CsPbCoH6 (Cm)

This crystal was built from KPbIrH6 (P3m1) by replacing Ir by Co, then replacing K by Cs.

Structure relaxed by PBEsol in the program Quantum ESPRESSO. Also run on that structure: the hybrid HSE06 (VASP) and MGGAC (VASP). Relaxed separately: r2SCAN (VASP).

Computing times, on virtual CPUs of a shared Intel Xeon server
Method | k-points | One run
PBEsol (Quantum ESPRESSO) | 6×6×5 | 3 min on 2 CPUs
r2SCAN (VASP) | 6×6×5 | not given
MGGAC (VASP) | 6×6×5 | not given
r2SCANh (VASP) | 3×3×3 | not given
HSE06 (VASP) | 4×4×3 | not given
One run is the wall time to compute the 9-atom cell from scratch, at fixed geometry with those k-points, plus any analysis of its bands, orbitals and charges, which differs between methods. Semilocal runs correct the energies, forces and stresses of HSE06 (VASP) for a coarse k-mesh, and a single run's time leaves them out.

The relaxed crystal lies within 0.1 Å of the higher symmetry P3m1. In a test of crystals so near a higher symmetry, about one in twenty had stopped over 1 meV per atom short of its minimum. The properties listed below are for a state with no moment on Co. Spin-orbit coupling is left out of the properties listed below, though the crystal holds Pb. MGGAC is a meta-GGA whose exchange comes from a model hole and depends on the kinetic energy density alone. The HSE06 k-mesh is coarse, which can put its gap about 0.05 eV off.

The crystal is monoclinic (Cm). Its primitive cell in POSCAR format:
CsPbCoH6
1.0
-2.441 4.2312 -0.0012
2.441 4.2312 -0.0012
0 0.0015 -5.9645
H Cs Co Pb
6 1 1 1
Direct
0.6333 0.1838 0.4859
0.1853 0.1853 0.4825
0.1838 0.6333 0.4859
0.0487 0.4747 0.7914
0.4749 0.4749 0.7925
0.4747 0.0487 0.7914
0.9994 0.9994 0.0493
0.3334 0.3334 0.6275
0.6666 0.6666 0.5041

Property | Method and value
Band gap (eV) | PBEsol gives 1.48, HSE06 gives 2.82, r2SCAN gives 1.88, MGGAC gives 2.32
Formation energy (eV/atom) | PBEsol gives −0.085, r2SCAN gives −0.052
Volume per atom (Å³) | PBEsol gives 13.69, r2SCAN gives 14.47
Harmonic-mean electron mass (m_e) | HSE06 gives 0.658

In PBEsol the gap is indirect. The machine-learned potential MACE-MPA-0 has no result, as it relaxes the crystal to another structure.